Relaxed structures: Rh4PdAl5

One point defect at a time was put into Rh4PdAl5: Rh vacancy (site 1 of 2); Pd-on-Rh antisite (site 2 of 2); Pd vacancy. The perfect cell has 40 atoms. Its lattice was held, and the atoms relaxed.

A neutral Rh vacancy (site 1 of 2) in Rh4PdAl5 (P4/mmm), 40-atom cell, relaxed in r2SCAN:
{"group": "I4mm", "cell": {"a": 5.903, "c": 30.827}, "sites": [["Al", "8c", 0.2435, 0.2435, 0.1501], ["Al", "8c", 0.2436, 0.2436, 0.0546], ["Al", "8c", 0.2478, 0.2478, 0.4476], ["Al", "8c", 0.2494, 0.2494, 0.7492], ["Al", "8c", 0.25, 0.25, 0.3482], ["Pd", "2a", 0, 0, 0.5023], ["Pd", "2a", 0, 0, 0.9983], ["Pd", "4b", 0, 0.5, 0.0014], ["Rh", "2a", 0, 0, 0.2014], ["Rh", "2a", 0, 0, 0.2989], ["Rh", "2a", 0, 0, 0.3973], ["Rh", "2a", 0, 0, 0.6027], ["Rh", "2a", 0, 0, 0.7003], ["Rh", "2a", 0, 0, 0.799], ["Rh", "2a", 0, 0, 0.8981], ["Rh", "4b", 0, 0.5, 0.1025], ["Rh", "4b", 0, 0.5, 0.2], ["Rh", "4b", 0, 0.5, 0.2984], ["Rh", "4b", 0, 0.5, 0.3976]]}

A neutral Rh vacancy (site 1 of 2) in Rh4PdAl5 (P4/mmm), 40-atom cell, relaxed in PBEsol:
{"group": "I4mm", "cell": {"a": 5.89, "c": 30.772}, "sites": [["Al", "8c", 0.243, 0.243, 0.0545], ["Al", "8c", 0.2432, 0.2432, 0.15], ["Al", "8c", 0.2476, 0.2476, 0.4478], ["Al", "8c", 0.2493, 0.2493, 0.7492], ["Al", "8c", 0.25, 0.25, 0.8483], ["Pd", "2a", 0, 0, 0.5025], ["Pd", "2a", 0, 0, 0.9982], ["Pd", "4b", 0, 0.5, 0.0015], ["Rh", "2a", 0, 0, 0.2014], ["Rh", "2a", 0, 0, 0.2988], ["Rh", "2a", 0, 0, 0.3973], ["Rh", "2a", 0, 0, 0.6026], ["Rh", "2a", 0, 0, 0.7002], ["Rh", "2a", 0, 0, 0.799], ["Rh", "2a", 0, 0, 0.8983], ["Rh", "4b", 0, 0.5, 0.1024], ["Rh", "4b", 0, 0.5, 0.1999], ["Rh", "4b", 0, 0.5, 0.2984], ["Rh", "4b", 0, 0.5, 0.3977]]}

A neutral Pd-on-Rh antisite (site 2 of 2) in Rh4PdAl5 (P4/mmm), 40-atom cell, relaxed in r2SCAN:
{"group": "I4mm", "cell": {"a": 5.903, "c": 30.827}, "sites": [["Al", "8c", 0.2474, 0.2474, 0.651], ["Al", "8c", 0.2477, 0.2477, 0.7507], ["Al", "8c", 0.2491, 0.2491, 0.0526], ["Al", "8c", 0.2495, 0.2495, 0.3486], ["Al", "8c", 0.2496, 0.2496, 0.4471], ["Pd", "2a", 0, 0, 0.2012], ["Pd", "2a", 0, 0, 0.5], ["Pd", "2a", 0, 0, 0.9989], ["Pd", "4b", 0, 0.5, 0.4998], ["Rh", "2a", 0, 0, 0.1026], ["Rh", "2a", 0, 0, 0.2989], ["Rh", "2a", 0, 0, 0.3977], ["Rh", "2a", 0, 0, 0.6018], ["Rh", "2a", 0, 0, 0.7013], ["Rh", "2a", 0, 0, 0.7997], ["Rh", "2a", 0, 0, 0.8975], ["Rh", "4b", 0, 0.5, 0.1027], ["Rh", "4b", 0, 0.5, 0.2014], ["Rh", "4b", 0, 0.5, 0.299], ["Rh", "4b", 0, 0.5, 0.3973]]}

A neutral Pd-on-Rh antisite (site 2 of 2) in Rh4PdAl5 (P4/mmm), 40-atom cell, relaxed in PBEsol:
{"group": "I4mm", "cell": {"a": 5.89, "c": 30.772}, "sites": [["Al", "8c", 0.2475, 0.2475, 0.651], ["Al", "8c", 0.2478, 0.2478, 0.7507], ["Al", "8c", 0.2491, 0.2491, 0.0524], ["Al", "8c", 0.2495, 0.2495, 0.3487], ["Al", "8c", 0.2497, 0.2497, 0.4472], ["Pd", "2a", 0, 0, 0.2012], ["Pd", "2a", 0, 0, 0.5], ["Pd", "2a", 0, 0, 0.999], ["Pd", "4b", 0, 0.5, 0.4997], ["Rh", "2a", 0, 0, 0.1025], ["Rh", "2a", 0, 0, 0.299], ["Rh", "2a", 0, 0, 0.3978], ["Rh", "2a", 0, 0, 0.6017], ["Rh", "2a", 0, 0, 0.7013], ["Rh", "2a", 0, 0, 0.7997], ["Rh", "2a", 0, 0, 0.8976], ["Rh", "4b", 0, 0.5, 0.1026], ["Rh", "4b", 0, 0.5, 0.2013], ["Rh", "4b", 0, 0.5, 0.299], ["Rh", "4b", 0, 0.5, 0.3974]]}

A neutral Pd vacancy in Rh4PdAl5 (P4/mmm), 40-atom cell, relaxed in r2SCAN:
{"group": "I4/mmm", "cell": {"a": 5.903, "c": 30.827}, "sites": [["Al", "8f", 0.25, 0.25, 0.25], ["Al", "16m", 0.2448, 0.2448, 0.0514], ["Al", "16m", 0.2492, 0.2492, 0.3491], ["Pd", "2b", 0, 0, 0.5], ["Pd", "4c", 0, 0.5, 0], ["Rh", "4e", 0, 0, 0.1024], ["Rh", "4e", 0, 0, 0.2008], ["Rh", "4e", 0, 0, 0.2988], ["Rh", "4e", 0, 0, 0.3984], ["Rh", "8g", 0, 0.5, 0.1011], ["Rh", "8g", 0, 0.5, 0.2006]]}

A neutral Pd vacancy in Rh4PdAl5 (P4/mmm), 40-atom cell, relaxed in PBEsol:
{"group": "I4/mmm", "cell": {"a": 5.89, "c": 30.772}, "sites": [["Al", "8f", 0.25, 0.25, 0.25], ["Al", "16m", 0.2442, 0.2442, 0.0511], ["Al", "16m", 0.2491, 0.2491, 0.3492], ["Pd", "2b", 0, 0, 0.5], ["Pd", "4c", 0, 0.5, 0], ["Rh", "4e", 0, 0, 0.1024], ["Rh", "4e", 0, 0, 0.2007], ["Rh", "4e", 0, 0, 0.2989], ["Rh", "4e", 0, 0, 0.3988], ["Rh", "8g", 0, 0.5, 0.101], ["Rh", "8g", 0, 0.5, 0.2006]]}
